Relaxed structures: TiV2N

One point defect at a time was put into TiV2N: N vacancy; V-on-Ti antisite. The perfect cell has 32 atoms. Its lattice was held, and the atoms relaxed.

TiV2N (P4/nmm), relaxed in r2SCAN+rVV10:
{"group": "P4/nmm", "origin": 2, "cell": {"a": 3.015, "c": 10.159}, "sites": [["N", "2c", 0.25, 0.25, 0.8971], ["Ti", "2c", 0.25, 0.25, 0.0992], ["V", "2c", 0.25, 0.25, 0.4263], ["V", "2c", 0.25, 0.25, 0.7063]]}

A neutral N vacancy in TiV2N (P4/nmm), 32-atom cell, relaxed in r2SCAN:
{"group": "I4mm", "cell": {"a": 6.043, "c": 20.364}, "sites": [["N", "2a", 0, 0, 0.9494], ["N", "4b", 0, 0.5, 0.449], ["N", "8c", 0.2499, 0.2499, 0.0502], ["Ti", "2a", 0, 0, 0.0506], ["Ti", "2a", 0, 0, 0.5557], ["Ti", "4b", 0, 0.5, 0.0488], ["Ti", "8c", 0.2452, 0.2452, 0.949], ["V", "2a", 0, 0, 0.2124], ["V", "2a", 0, 0, 0.3583], ["V", "2a", 0, 0, 0.7135], ["V", "2a", 0, 0, 0.8515], ["V", "4b", 0, 0.5, 0.2135], ["V", "4b", 0, 0.5, 0.3539], ["V", "8c", 0.2479, 0.2479, 0.287], ["V", "8c", 0.2497, 0.2497, 0.1463]]}

A neutral N vacancy in TiV2N (P4/nmm), 32-atom cell, relaxed in PBEsol:
{"group": "I4mm", "cell": {"a": 5.992, "c": 20.287}, "sites": [["N", "2a", 0, 0, 0.9492], ["N", "4b", 0, 0.5, 0.4486], ["N", "8c", 0.25, 0.25, 0.0506], ["Ti", "2a", 0, 0, 0.0499], ["Ti", "2a", 0, 0, 0.5549], ["Ti", "4b", 0, 0.5, 0.0481], ["Ti", "8c", 0.245, 0.245, 0.9496], ["V", "2a", 0, 0, 0.2132], ["V", "2a", 0, 0, 0.3577], ["V", "2a", 0, 0, 0.7135], ["V", "2a", 0, 0, 0.8519], ["V", "4b", 0, 0.5, 0.2137], ["V", "4b", 0, 0.5, 0.3538], ["V", "8c", 0.248, 0.248, 0.2868], ["V", "8c", 0.2497, 0.2497, 0.1463]]}

A neutral N vacancy in TiV2N (P4/nmm), 32-atom cell, relaxed in r2SCAN+rVV10:
{"group": "I4mm", "cell": {"a": 6.03, "c": 20.317}, "sites": [["N", "2a", 0, 0, 0.9494], ["N", "4b", 0, 0.5, 0.449], ["N", "8c", 0.25, 0.25, 0.0501], ["Ti", "2a", 0, 0, 0.0507], ["Ti", "2a", 0, 0, 0.5556], ["Ti", "4b", 0, 0.5, 0.0489], ["Ti", "8c", 0.2453, 0.2453, 0.9489], ["V", "2a", 0, 0, 0.2124], ["V", "2a", 0, 0, 0.3584], ["V", "2a", 0, 0, 0.7135], ["V", "2a", 0, 0, 0.8515], ["V", "4b", 0, 0.5, 0.2135], ["V", "4b", 0, 0.5, 0.3538], ["V", "8c", 0.2478, 0.2478, 0.287], ["V", "8c", 0.2498, 0.2498, 0.1464]]}

A neutral V-on-Ti antisite in TiV2N (P4/nmm), 32-atom cell, relaxed in r2SCAN:
{"group": "I4mm", "cell": {"a": 6.043, "c": 20.364}, "sites": [["N", "2a", 0, 0, 0.4489], ["N", "2a", 0, 0, 0.9483], ["N", "4b", 0, 0.5, 0.4488], ["N", "8c", 0.2487, 0.2487, 0.0513], ["Ti", "2a", 0, 0, 0.5506], ["Ti", "4b", 0, 0.5, 0.0497], ["Ti", "8c", 0.2493, 0.2493, 0.9512], ["V", "2a", 0, 0, 0.0481], ["V", "2a", 0, 0, 0.2141], ["V", "2a", 0, 0, 0.3534], ["V", "2a", 0, 0, 0.7125], ["V", "2a", 0, 0, 0.8532], ["V", "4b", 0, 0.5, 0.2126], ["V", "4b", 0, 0.5, 0.3533], ["V", "8c", 0.2468, 0.2468, 0.146], ["V", "8c", 0.2499, 0.2499, 0.7869]]}

A neutral V-on-Ti antisite in TiV2N (P4/nmm), 32-atom cell, relaxed in PBEsol:
{"group": "I4mm", "cell": {"a": 5.992, "c": 20.287}, "sites": [["N", "2a", 0, 0, 0.4488], ["N", "2a", 0, 0, 0.9483], ["N", "4b", 0, 0.5, 0.4486], ["N", "8c", 0.2482, 0.2482, 0.0516], ["Ti", "2a", 0, 0, 0.55], ["Ti", "4b", 0, 0.5, 0.0493], ["Ti", "8c", 0.2495, 0.2495, 0.9515], ["V", "2a", 0, 0, 0.0473], ["V", "2a", 0, 0, 0.2143], ["V", "2a", 0, 0, 0.3535], ["V", "2a", 0, 0, 0.7129], ["V", "2a", 0, 0, 0.8534], ["V", "4b", 0, 0.5, 0.2128], ["V", "4b", 0, 0.5, 0.3534], ["V", "8c", 0.247, 0.247, 0.1461], ["V", "8c", 0.2498, 0.2498, 0.7867]]}

A neutral V-on-Ti antisite in TiV2N (P4/nmm), 32-atom cell, relaxed in r2SCAN+rVV10:
{"group": "I4mm", "cell": {"a": 6.03, "c": 20.317}, "sites": [["N", "2a", 0, 0, 0.449], ["N", "2a", 0, 0, 0.9483], ["N", "4b", 0, 0.5, 0.4489], ["N", "8c", 0.2487, 0.2487, 0.0513], ["Ti", "2a", 0, 0, 0.5508], ["Ti", "4b", 0, 0.5, 0.0498], ["Ti", "8c", 0.2493, 0.2493, 0.9511], ["V", "2a", 0, 0, 0.0483], ["V", "2a", 0, 0, 0.2141], ["V", "2a", 0, 0, 0.3533], ["V", "2a", 0, 0, 0.7125], ["V", "2a", 0, 0, 0.8531], ["V", "4b", 0, 0.5, 0.2126], ["V", "4b", 0, 0.5, 0.3532], ["V", "8c", 0.2468, 0.2468, 0.1461], ["V", "8c", 0.2498, 0.2498, 0.7869]]}
